Orthorhombic Sc2LiAgTe4 from first principles

Sc2LiAgTe4 was modelled from ScAgSe2 (P-421m) by replacing 50% of the Ag by Li in an ordered pattern, then replacing Se by Te.

Method
We optimised the atoms and lattice with plane-wave HSE06 in VASP, keeping the symmetry. For comparison we relaxed it with r2SCAN (VASP) and the machine-learned potential MACE-MPA-0+D3(BJ).

Computing times, on virtual CPUs of a shared Intel Xeon server
Method | k-points | One run
HSE06 (VASP) | 2×2×2 | 7.6 min on 16 CPUs
r2SCAN (VASP) | 4×4×4 | 4.4 min on 6 CPUs
MS2 (VASP) | 4×4×4 | 6.8 min on 4 CPUs
r2SCANh (VASP) | 2×2×2 | 5.6 min on 16 CPUs
MACE-MPA-0+D3(BJ) | n/a | under 1 s on 1 CPU
One run is the wall time to compute the 16-atom cell from scratch, at fixed geometry with those k-points, plus any analysis of its bands, orbitals and charges, which differs between methods. Semilocal runs correct the energies, forces and stresses of HSE06 (VASP) and r2SCANh (VASP) for a coarse k-mesh, and a single run's time leaves them out.

Spin-orbit coupling is left out of the properties listed below, though the crystal holds Te. The HSE06 k-mesh is coarse, which can put its gap about 0.05 eV off.

Structure
The crystal is orthorhombic (Ima2). Its primitive cell in fractional coordinates:
a, b, c = 8.243, 8.243, 8.243 Å; α, β, γ = 116.29°, 73.75°, 73.9°
Sc 0.5042 0.8593 0.8551
Sc 0.4958 0.3593 0.3635
Sc 0.9901 0.6399 0.1498
Sc 0.0099 0.1399 0.6299
Te 0.3033 0.3116 0.1094
Te 0.2978 0.8116 0.6149
Te 0.199 0.3959 0.6969
Te 0.1993 0.8789 0.1796
Te 0.6967 0.4127 0.6149
Te 0.7022 0.9127 0.1094
Te 0.801 0.8959 0.5949
Te 0.8007 0.3789 0.0782
Li 0 0.0048 0.0048
Li 0.5 0.5048 0.0048
Ag 0 0.497 0.497
Ag 0.5 0.997 0.497

Properties
Method | Band gap (eV) | Formation energy (eV/atom) | Volume per atom (Å³) | Harmonic-mean electron mass (m_e)
HSE06 | 1.06 | −1.152 | 26.66 | 0.568
r2SCAN | 0.62 | −1.136 | 26.88 | n/a
MACE-MPA-0+D3(BJ) | n/a | −0.982 | 25.30 | n/a

In HSE06 the valence edge is mainly Te p. Local-orbital PBEsol in the program SIESTA disagrees on the band gap, giving 0.31 eV. LDA in the program GPAW has no result, as it didn't converge within the allowed steps.

Stability
At 0 K, MACE-MPA-0+D3(BJ) finds a vibration that is very soft or unstable.